Monoclinic Hf2TaCN2 from first principles

This crystal was built from Hf2ZrN3 (P2/m; itself made from HfN by substitution) by replacing 33.3% of the N by C in an ordered pattern, then replacing Zr by Ta.

The geometry is from PBEsol (VASP, 520 eV cutoff) under symmetry constraints. Values from the machine-learned potential PET-MAD-S 1.6 follow a separate relaxation.

Computing times, on virtual CPUs of a shared server
Method | k-points | One run
PBEsol (VASP) | 5×9×4 | not given
SCAN (GPAW) | 5×9×4 | 9 min on 8 CPUs
PET-MAD-S 1.6 | n/a | under 1 s on 1 CPU
One run is the wall time to compute the 12-atom cell from scratch, at fixed geometry with those k-points, plus any analysis of its bands, orbitals and charges, which differs between methods.

The density of states is a broadened average over interpolated bands, and can be 20% or more from the value at the Fermi level itself. The formation energy's elemental references include diamond-cubic C.

Monoclinic, Pm (No. 6), with a = 5.499 Å, b = 3.166 Å, c = 7.754 Å, β = 90.2°
N 1a (0.832, 0, 0.334), 1a (0.167, 0, 0.667), 1b (0.668, 1/2, 0.670), 1a (0.502, 0, 0.997)
C 1b (0.330, 1/2, 0.331), 1b (0.000, 1/2, 0.999)
Ta 1a (0.162, 0, 0.164), 1a (0.845, 0, 0.840)
Hf 1b (0.667, 1/2, 0.164), 1a (0.496, 0, 0.497), 1b (0.332, 1/2, 0.835), 1b (0.000, 1/2, 0.501)

Property | Method and value
Formation energy (eV/atom) | PBEsol gives −1.501, PET-MAD-S 1.6 gives −1.491
Volume per atom (Å³) | PBEsol gives 11.25, PET-MAD-S 1.6 gives 11.55
Bulk modulus (GPa) | PET-MAD-S 1.6 gives 237
Density of states within 0.4 eV of E_F (states/eV per atom) | PBEsol gives 0.28

It has no band gap in PBEsol, and the states at the Fermi level are mainly Hf d and Ta d.

At 0 K, PET-MAD-S 1.6 finds no imaginary vibration in a supercell of 24 atoms.